Monoclinic NbZr2S3Te3 from first principles

This crystal was modelled from HfZr2S3Te3 (Cm; itself made from ZrTe2 by substitution) by replacing Hf by Nb.

We optimised the atoms and lattice with plane-wave r2SCAN+D3(BJ) in our DFT code, keeping the symmetry. For comparison we relaxed it with the hybrid HSE06+D3(BJ) (our DFT code) and rVV10 (our DFT code).

Computing times, on virtual CPUs of a shared AMD EPYC server
Method | k-points | One run
r2SCAN+D3(BJ) (our DFT code) | 8×5×8 | 3.2 min on 1 CPU
r2SCAN+D3(BJ) (VASP) | 8×5×8 | not given
rVV10 (our DFT code) | 8×5×8 | 2 min on 1 CPU
r2SCAN+rVV10+SOC (our DFT code) | 8×5×8 | 1.9 min on 6 CPUs
HSE06+D3(BJ) (our DFT code) | 8×5×8 | 97 s on 8 CPUs
One run is the wall time to compute the 9-atom cell from scratch, at fixed geometry with those k-points, plus any analysis of its bands, orbitals and charges, which differs between methods.

The formation energy's elemental references include the S8 molecule. HSE06+D3(BJ) (our DFT code): In tests on layered crystals, this functional made a layer's own lattice about 1% too small, and put the layers about 3% too close. HSE06+D3(BJ) tends to make a metal's bands too wide and its moments too large, so a GGA is often nearer to measurement. The density of states is a broadened average over interpolated bands, and can be 20% or more from the value at the Fermi level itself.

{"space_group": "Cm (No. 8)", "abc_angstrom": [19.208, 3.689, 6.537], "angles": [90, 95.78, 90], "sites": [["S", "2a", 0.0963, 0, 0.7753], ["S", "2a", 0.2287, 0, 0.1957], ["S", "2a", 0.4445, 0, 0.7926], ["Zr", "2a", 0.6638, 0, 0.9853], ["Zr", "2a", 0.3343, 0, 0.9856], ["Te", "2a", 0.5661, 0, 0.2906], ["Te", "2a", 0.7676, 0, 0.6879], ["Te", "2a", 0.898, 0, 0.2856], ["Nb", "2a", 0.0008, 0, 0.0014]]}

At 0 K, rVV10 finds no imaginary vibration at the zone centre.

Property | r2SCAN+D3(BJ) | HSE06+D3(BJ) | rVV10
Formation energy (eV/atom) | −1.231 | −1.208 | −1.066
Volume per atom (Å³) | 25.60 | 23.31 | 26.15
Bulk modulus (GPa) | n/a | n/a | 34
Density of states at E_F (states/eV per atom) | 0.46 | 0.35 | 0.54
Shear modulus (GPa) | n/a | n/a | 19
Highest phonon at Γ (cm⁻¹) | n/a | n/a | 307

It has no band gap in r2SCAN+D3(BJ), and the states at the Fermi level are mainly Nb d and Zr d. It has none in HSE06+D3(BJ) either.